Crystal record: ZrFeS2 (Pmma)

ZrFeS2 was built from TiS (P63/mmc) by making a 1 + 1 superlattice of Ti and Zr (10-10) planes, then replacing Ti by Fe.

r2SCAN: meta-GGA DFT (VASP), gave the structure
PBEsol: plane-wave DFT (VASP), relaxed for itself
SevenNet-l3i5: machine-learned potential, relaxed for itself

Computing times, on virtual CPUs of a shared AMD EPYC server
Method | k-points | One run
r2SCAN (VASP) | 11×6×5 | not given
PBEsol (VASP) | 11×6×5 | not given
HSE06 (VASP) | 6×4×3 | not given
SevenNet-l3i5 | n/a | under 1 s on 1 CPU
PBEsol+DMFT (w2dynamics) | 10×6×6 | 8.8 min on 8 CPUs
One run is the wall time to compute the 8-atom cell from scratch, at fixed geometry with those k-points, plus any analysis of its bands, orbitals and charges, which differs between methods. DMFT's k-points and times are for primitive cells, which can have fewer atoms, and one run covers its bands and all the iterations of its loop.

A machine-learned potential finds that this structure, once disturbed, distorts and gains at least 25 meV per atom. r2SCAN tends to overstate a metal's moments. The formation energy's elemental references include the S8 molecule. The density of states is a broadened average over interpolated bands, and can be 20% or more from the value at the Fermi level itself. Bulk ZrFeS2 was computed with parallel spins. At its relaxed geometry under PBEsol, one antiparallel start ends about 20 meV per magnetic atom lower, so the moment, gap and stability given are not the ground state's. That test may not hold for r2SCAN, which finds much larger moments.

The crystal is orthorhombic, Pmma (No. 51), with a = 6.361 Å, b = 3.505 Å, c = 5.977 Å. Its sites are S 2f (3/4, 1/2, 0.181), 2e (1/4, 0, 0.345); Zr 2a (0, 0, 0); Fe 2d (0, 1/2, 1/2).

At 0 K, SevenNet-l3i5 finds it unstable, with imaginary vibration at the zone centre (down to 126i cm⁻¹).

Property | r2SCAN | PBEsol | SevenNet-l3i5
Formation energy (eV/atom) | −1.093 | −0.988 | −0.824
Spin moment per atom (μB) | 0.72 | 0.62 | n/a
Volume per atom (Å³) | 16.66 | 15.46 | 17.00
Bulk modulus (GPa) | n/a | n/a | 97
Density of states at E_F (states/eV per atom) | 0.41 | 0.69 | n/a

It has no band gap in r2SCAN, and the states at the Fermi level are mainly Fe d and Zr d. Dynamical mean-field theory (PBEsol+DMFT in w2dynamics; U = 6.6 eV and J = 0.82 eV on Fe d; a static U of 3 eV on S p) describes the paramagnet at 600 K. Such results depend on U and J, and some true Mott insulators stay metals. The paramagnet is a bad metal, in which d electrons of Fe scatter too strongly to form quasiparticles, so it has no mass enhancement. It has unscreened d moments of up to 2.7 μB.